Monoclinic KRb3Zn2Se4 from first principles

KRb3Zn2Se4 was derived from K2ZnTe2 (Ibam) by replacing Te by Se, then replacing 75% of the K by Rb in an ordered pattern.

We optimised the atoms and lattice with plane-wave HSE06, keeping the symmetry. For comparison we relaxed it with r2SCAN and the hybrid r2SCAN0+SOC.

Computing times, on virtual CPUs of a shared AMD EPYC server
Method | k-points | One run
HSE06 | 3×3×3 | 68 s on 2 CPUs
r2SCAN | 5×5×5 | 2.5 min on 1 CPU
r2SCAN+D3(BJ) | 5×5×5 | 1.8 min on 2 CPUs
r2SCAN0+SOC | 3×3×3 | 4.4 min on 12 CPUs
One run is the wall time to compute the 10-atom cell from scratch, at fixed geometry with those k-points, plus any analysis of its bands, orbitals and charges, which differs between methods. Semilocal runs correct the energies, forces and stresses of HSE06 and r2SCAN0+SOC for a coarse k-mesh, and a single run's time leaves them out.

r2SCAN0 is a global hybrid on r2SCAN. r2SCAN0 typically makes a semiconductor's gap 0.7 eV too wide. The HSE06 k-mesh is coarse, which can put its gap about 0.05 eV off.

data_KRb3Zn2Se4
_symmetry_space_group_name_H-M 'Cm'
_symmetry_Int_Tables_number 8
_cell_length_a 15.381
_cell_length_b 6.577
_cell_length_c 7.174
_cell_angle_alpha 90
_cell_angle_beta 117.69
_cell_angle_gamma 90
loop_
_atom_site_label
_atom_site_fract_x
_atom_site_fract_y
_atom_site_fract_z
K1 0.8577 0 0.1786
Rb1 0.1449 0 0.8171
Rb2 0.6449 0 0.4751
Rb3 0.3543 0 0.5237
Zn1 0.4997 0.2495 0.9998
Se1 0.6043 0 0.9271
Se2 0.3978 0 0.0802
Se3 0.9003 0 0.7137
Se4 0.0965 0 0.2848

At 0 K, HSE06 finds no imaginary vibration at the zone centre.

Band gap (eV): HSE06 gives 3.04, r2SCAN gives 2.67, r2SCAN0+SOC gives 3.98
Formation energy (eV/atom): HSE06 gives −1.161, r2SCAN gives −1.226
Volume per atom (Å³): HSE06 gives 32.13, r2SCAN gives 31.67, r2SCAN0+SOC gives 31.47
Harmonic-mean electron mass (m_e): r2SCAN gives 0.254

In HSE06 the gap is nearly direct.